Relaxed structures: W2MoGe2Si4

In W2MoGe2Si4, one W atom in 6 (next to 2 Ge and 8 Si) was replaced by Ti or V. All runs used one cell of 27 atoms, in which the atoms and the lattice relaxed.

Ti substituting for W (next to 2 Ge and 8 Si) in W2MoGe2Si4 (Fmm2), 1 in 6, relaxed in r2SCAN:
{"group": "Fmm2", "cell": {"a": 7.968, "b": 13.795, "c": 13.768}, "sites": [["Ge", "8d", 0.1658, 0, 0.8334], ["Ge", "16e", 0.1662, 0.1663, 0.3333], ["Mo", "4a", 0, 0, 0.6649], ["Mo", "8c", 0, 0.1667, 0.1647], ["Si", "8d", 0.1628, 0, 0.1656], ["Si", "8d", 0.1647, 0, 0.5023], ["Si", "16e", 0.163, 0.1662, 0.6646], ["Si", "16e", 0.1631, 0.1675, 0.0019], ["Ti", "4a", 0, 0, 0.0006], ["W", "4a", 0, 0, 0.3328], ["W", "8c", 0, 0.1668, 0.5024], ["W", "8c", 0, 0.1673, 0.8326]]}

Ti substituting for W (next to 2 Ge and 8 Si) in W2MoGe2Si4 (Fmm2), 1 in 6, relaxed in PBEsol:
{"group": "Fmm2", "cell": {"a": 7.971, "b": 13.736, "c": 13.71}, "sites": [["Ge", "8d", 0.1657, 0, 0.8335], ["Ge", "16e", 0.1663, 0.1663, 0.3333], ["Mo", "4a", 0, 0, 0.665], ["Mo", "8c", 0, 0.1668, 0.1648], ["Si", "8d", 0.1631, 0, 0.1655], ["Si", "8d", 0.1652, 0, 0.5022], ["Si", "16e", 0.1634, 0.1672, 0.0019], ["Si", "16e", 0.1635, 0.1662, 0.6648], ["Ti", "4a", 0, 0, 0.0007], ["W", "4a", 0, 0, 0.3327], ["W", "8c", 0, 0.1668, 0.5024], ["W", "8c", 0, 0.1673, 0.8326]]}

V substituting for W (next to 2 Ge and 8 Si) in W2MoGe2Si4 (Fmm2), 1 in 6, relaxed in r2SCAN:
{"group": "Fmm2", "cell": {"a": 7.936, "b": 13.751, "c": 13.728}, "sites": [["Ge", "8d", 0.1647, 0, 0.8355], ["Ge", "16e", 0.1664, 0.1664, 0.3332], ["Mo", "4a", 0, 0, 0.6647], ["Mo", "8c", 0, 0.1668, 0.1648], ["Si", "8d", 0.1614, 0, 0.1631], ["Si", "8d", 0.1656, 0, 0.5022], ["Si", "16e", 0.1618, 0.1649, 0.0019], ["Si", "16e", 0.1632, 0.1664, 0.6647], ["V", "4a", 0, 0, 0.0018], ["W", "4a", 0, 0, 0.333], ["W", "8c", 0, 0.1666, 0.5023], ["W", "8c", 0, 0.1671, 0.8327]]}

V substituting for W (next to 2 Ge and 8 Si) in W2MoGe2Si4 (Fmm2), 1 in 6, relaxed in PBEsol:
{"group": "Fmm2", "cell": {"a": 7.938, "b": 13.698, "c": 13.675}, "sites": [["Ge", "8d", 0.1648, 0, 0.8354], ["Ge", "16e", 0.1664, 0.1664, 0.3331], ["Mo", "4a", 0, 0, 0.6648], ["Mo", "8c", 0, 0.1668, 0.1648], ["Si", "8d", 0.1618, 0, 0.1633], ["Si", "8d", 0.1661, 0, 0.5022], ["Si", "16e", 0.1621, 0.1649, 0.0019], ["Si", "16e", 0.1636, 0.1664, 0.6648], ["V", "4a", 0, 0, 0.0017], ["W", "4a", 0, 0, 0.333], ["W", "8c", 0, 0.1666, 0.5023], ["W", "8c", 0, 0.1671, 0.8327]]}
